Relaxed structures: ZrTi2N3

In ZrTi2N3, one N atom in 24 (site 4 of 4) was replaced by C, O or P. All runs used one cell of 48 atoms, in which the atoms and the lattice relaxed.

ZrTi2N3 (P-3m1), relaxed in r2SCAN:
{"group": "P-3m1", "cell": {"a": 3.081, "c": 15.096}, "sites": [["N", "1a", 0, 0, 0], ["N", "1b", 0, 0, 0.5], ["N", "2d", "1/3", "2/3", 0.1586], ["N", "2d", "1/3", "2/3", 0.6833], ["Ti", "2c", 0, 0, 0.2386], ["Ti", "2d", "1/3", "2/3", 0.9206], ["Zr", "2d", "1/3", "2/3", 0.4088]]}

ZrTi2N3 (P-3m1), relaxed in HSE06:
{"group": "P-3m1", "cell": {"a": 3.061, "c": 15.019}, "sites": [["N", "1a", 0, 0, 0], ["N", "1b", 0, 0, 0.5], ["N", "2d", "1/3", "2/3", 0.3162], ["N", "2d", "1/3", "2/3", 0.8414], ["Ti", "2c", 0, 0, 0.2387], ["Ti", "2d", "1/3", "2/3", 0.0792], ["Zr", "2d", "1/3", "2/3", 0.5912]]}

C substituting for N (site 4 of 4) in ZrTi2N3 (P-3m1), 1 in 24, relaxed in r2SCAN:
{"group": "P-3m1", "cell": {"a": 6.174, "c": 15.098}, "sites": [["C", "1b", 0, 0, 0.5], ["N", "1a", 0, 0, 0], ["N", "2d", "1/3", "2/3", 0.3156], ["N", "2d", "1/3", "2/3", 0.8415], ["N", "3e", 0, 0.5, 0], ["N", "3f", 0, 0.5, 0.5], ["N", "6i", 0.1667, 0.3334, 0.1585], ["N", "6i", 0.1669, 0.3338, 0.6832], ["Ti", "2c", 0, 0, 0.2383], ["Ti", "2d", "1/3", "2/3", 0.0794], ["Ti", "6i", 0.0004, 0.5002, 0.7625], ["Ti", "6i", 0.1666, 0.3333, 0.9203], ["Zr", "2d", "1/3", "2/3", 0.5913], ["Zr", "6i", 0.1663, 0.3326, 0.4094]]}

C substituting for N (site 4 of 4) in ZrTi2N3 (P-3m1), 1 in 24, relaxed in PBEsol:
{"group": "P-3m1", "cell": {"a": 6.13, "c": 14.993}, "sites": [["C", "1b", 0, 0, 0.5], ["N", "1a", 0, 0, 0], ["N", "2d", "1/3", "2/3", 0.3151], ["N", "2d", "1/3", "2/3", 0.8417], ["N", "3e", 0, 0.5, 0], ["N", "3f", 0, 0.5, 0.5], ["N", "6i", 0.1667, 0.3333, 0.1584], ["N", "6i", 0.1668, 0.3335, 0.6835], ["Ti", "2c", 0, 0, 0.2382], ["Ti", "2d", "1/3", "2/3", 0.0793], ["Ti", "6i", 0.0005, 0.5002, 0.7625], ["Ti", "6i", 0.1667, 0.3333, 0.9205], ["Zr", "2d", "1/3", "2/3", 0.5913], ["Zr", "6i", 0.1666, 0.3333, 0.4091]]}

C substituting for N (site 4 of 4) in ZrTi2N3 (P-3m1), 1 in 24, relaxed in HSE06:
{"group": "P-3m1", "cell": {"a": 6.136, "c": 15.016}, "sites": [["C", "1b", 0, 0, 0.5], ["N", "1a", 0, 0, 0], ["N", "2d", "1/3", "2/3", 0.315], ["N", "2d", "1/3", "2/3", 0.8415], ["N", "3e", 0, 0.5, 0], ["N", "3f", 0, 0.5, 0.5], ["N", "6i", 0.1667, 0.3333, 0.1584], ["N", "6i", 0.1668, 0.3336, 0.6837], ["Ti", "2c", 0, 0, 0.2383], ["Ti", "2d", "1/3", "2/3", 0.0794], ["Ti", "6i", 0.0005, 0.5002, 0.7626], ["Ti", "6i", 0.1667, 0.3334, 0.9205], ["Zr", "2d", "1/3", "2/3", 0.5913], ["Zr", "6i", 0.1663, 0.3327, 0.4095]]}

O substituting for N (site 4 of 4) in ZrTi2N3 (P-3m1), 1 in 24, relaxed in r2SCAN:
{"group": "P-3m1", "cell": {"a": 6.152, "c": 15.139}, "sites": [["N", "1a", 0, 0, 0], ["N", "2d", "1/3", "2/3", 0.3149], ["N", "2d", "1/3", "2/3", 0.8414], ["N", "3e", 0, 0.5, 0], ["N", "3f", 0, 0.5, 0.5], ["N", "6i", 0.1664, 0.3327, 0.6837], ["N", "6i", 0.1665, 0.3331, 0.1584], ["O", "1b", 0, 0, 0.5], ["Ti", "2c", 0, 0, 0.2378], ["Ti", "2d", "1/3", "2/3", 0.0795], ["Ti", "6i", 0.0001, 0.5001, 0.2393], ["Ti", "6i", 0.167, 0.3339, 0.9214], ["Zr", "2d", "1/3", "2/3", 0.5909], ["Zr", "6i", 0.1703, 0.3406, 0.4064]]}

O substituting for N (site 4 of 4) in ZrTi2N3 (P-3m1), 1 in 24, relaxed in PBEsol:
{"group": "P-3m1", "cell": {"a": 6.109, "c": 15.027}, "sites": [["N", "1a", 0, 0, 0], ["N", "2d", "1/3", "2/3", 0.3154], ["N", "2d", "1/3", "2/3", 0.8416], ["N", "3e", 0, 0.5, 0], ["N", "3f", 0, 0.5, 0.5], ["N", "6i", 0.1666, 0.3332, 0.684], ["N", "6i", 0.1666, 0.3332, 0.1583], ["O", "1b", 0, 0, 0.5], ["Ti", "2c", 0, 0, 0.2379], ["Ti", "2d", "1/3", "2/3", 0.0793], ["Ti", "6i", 0.0002, 0.5001, 0.7611], ["Ti", "6i", 0.1669, 0.3338, 0.9211], ["Zr", "2d", "1/3", "2/3", 0.5909], ["Zr", "6i", 0.1695, 0.339, 0.4066]]}

O substituting for N (site 4 of 4) in ZrTi2N3 (P-3m1), 1 in 24, relaxed in HSE06:
{"group": "P-3m1", "cell": {"a": 6.113, "c": 15.06}, "sites": [["N", "1a", 0, 0, 0], ["N", "2d", "1/3", "2/3", 0.3143], ["N", "2d", "1/3", "2/3", 0.8415], ["N", "3e", 0, 0.5, 0], ["N", "3f", 0, 0.5, 0.5], ["N", "6i", 0.1664, 0.3329, 0.6845], ["N", "6i", 0.1665, 0.333, 0.1584], ["O", "1b", 0, 0, 0.5], ["Ti", "2c", 0, 0, 0.2382], ["Ti", "2d", "1/3", "2/3", 0.079], ["Ti", "6i", 0.0006, 0.5003, 0.2397], ["Ti", "6i", 0.167, 0.3339, 0.922], ["Zr", "2d", "1/3", "2/3", 0.5911], ["Zr", "6i", 0.1702, 0.3405, 0.4062]]}

P substituting for N (site 4 of 4) in ZrTi2N3 (P-3m1), 1 in 24, relaxed in r2SCAN:
{"group": "P-3m1", "cell": {"a": 6.201, "c": 15.257}, "sites": [["N", "1a", 0, 0, 0], ["N", "2d", "1/3", "2/3", 0.3067], ["N", "2d", "1/3", "2/3", 0.8437], ["N", "3e", 0, 0.5, 0], ["N", "3f", 0, 0.5, 0.5], ["N", "6i", 0.1661, 0.3321, 0.1564], ["N", "6i", 0.1676, 0.3352, 0.6867], ["P", "1b", 0, 0, 0.5], ["Ti", "2c", 0, 0, 0.2352], ["Ti", "2d", "1/3", "2/3", 0.0783], ["Ti", "6i", 0.0024, 0.5012, 0.7639], ["Ti", "6i", 0.1667, 0.3333, 0.9223], ["Zr", "2d", "1/3", "2/3", 0.5894], ["Zr", "6i", 0.1745, 0.3491, 0.4007]]}

P substituting for N (site 4 of 4) in ZrTi2N3 (P-3m1), 1 in 24, relaxed in PBEsol:
{"group": "P-3m1", "cell": {"a": 6.158, "c": 15.142}, "sites": [["N", "1a", 0, 0, 0], ["N", "2d", "1/3", "2/3", 0.3067], ["N", "2d", "1/3", "2/3", 0.8439], ["N", "3e", 0, 0.5, 0], ["N", "3f", 0, 0.5, 0.5], ["N", "6i", 0.1661, 0.3322, 0.1563], ["N", "6i", 0.1677, 0.3355, 0.6868], ["P", "1b", 0, 0, 0.5], ["Ti", "2c", 0, 0, 0.2353], ["Ti", "2d", "1/3", "2/3", 0.0781], ["Ti", "6i", 0.0027, 0.5014, 0.7643], ["Ti", "6i", 0.1667, 0.3333, 0.9222], ["Zr", "2d", "1/3", "2/3", 0.5895], ["Zr", "6i", 0.1744, 0.3487, 0.4004]]}

P substituting for N (site 4 of 4) in ZrTi2N3 (P-3m1), 1 in 24, relaxed in HSE06:
{"group": "P-3m1", "cell": {"a": 6.162, "c": 15.181}, "sites": [["N", "1a", 0, 0, 0], ["N", "2d", "1/3", "2/3", 0.3062], ["N", "2d", "1/3", "2/3", 0.8437], ["N", "3e", 0, 0.5, 0], ["N", "3f", 0, 0.5, 0.5], ["N", "6i", 0.166, 0.332, 0.1564], ["N", "6i", 0.1676, 0.3353, 0.6874], ["P", "1b", 0, 0, 0.5], ["Ti", "2c", 0, 0, 0.2353], ["Ti", "2d", "1/3", "2/3", 0.0775], ["Ti", "6i", 0.0019, 0.501, 0.7635], ["Ti", "6i", 0.1668, 0.3336, 0.9229], ["Zr", "2d", "1/3", "2/3", 0.5892], ["Zr", "6i", 0.1746, 0.3493, 0.4004]]}
